KCdBiBr6 (P312)

KCdBiBr6 was built from CsCdBiBr6 (P312) by replacing Cs by K.

We optimised the atoms and lattice with plane-wave HSE06 in VASP, keeping the symmetry. For comparison we relaxed it with r2SCAN (VASP) and the machine-learned potential PET-OMAD-S.

Computing times, on virtual CPUs of a shared Intel Xeon server
Method | k-points | One run
HSE06 (VASP) | 2×2×2 | not given
r2SCAN (VASP) | 4×4×3 | not given
MS2 (GPAW) | 4×4×3 | 7.6 min on 2 CPUs
TM (VASP) | 4×4×3 | not given
DD-RSH-CAM (VASP) | 2×2×2 | not given
PET-OMAD-S | n/a | under 1 s on 1 CPU
One run is the wall time to compute the 9-atom cell from scratch, at fixed geometry with those k-points, plus any analysis of its bands, orbitals and charges, which differs between methods. One run of DD-RSH-CAM (VASP) leaves out the run for its permittivity. Semilocal runs correct the energies, forces and stresses of HSE06 (VASP) for a coarse k-mesh, and a single run's time leaves them out.

Spin-orbit coupling is left out of the properties listed below, though the crystal holds Bi. The formation energy's elemental references include the Br2 molecule. The HSE06 k-mesh is coarse, which can put its gap about 0.1 eV off.

data_KCdBiBr6
_symmetry_space_group_name_H-M 'P312'
_symmetry_Int_Tables_number 149
_cell_length_a 7.323
_cell_length_b 7.323
_cell_length_c 7.281
_cell_angle_alpha 90
_cell_angle_beta 90
_cell_angle_gamma 120
loop_
_atom_site_label
_atom_site_fract_x
_atom_site_fract_y
_atom_site_fract_z
Br1 0.6354 0.0077 0.2769
Cd1 0.6667 0.3333 0.5
K1 0 0 0
Bi1 0.3333 0.6667 0.5

K has 6 Br at 3.37 Å; Cd has 6 Br at 2.80 Å; Bi has 6 Br at 2.87 Å.

Property | HSE06 | r2SCAN | PET-OMAD-S
Band gap (eV) | 4.36 | 3.86 | n/a
Formation energy (eV/atom) | −1.179 | −1.297 | −1.132
Volume per atom (Å³) | 37.57 | 36.45 | 35.65
Bulk modulus (GPa) | 12 | 14 | 12
Shear modulus (GPa) | 5 | 6 | 4
Debye temperature from elasticity (K) | 109 | 115 | 100

In HSE06 the gap is nearly direct; the conduction edge is mainly Bi p and Br p. LDA in the program GPAW disagrees on the volume per atom, giving 32.74 Å³.

At 0 K, PBEsol in the program VASP finds a vibration that is very soft or unstable, though PBEsol in the program GPAW finds no imaginary vibration at the zone centre.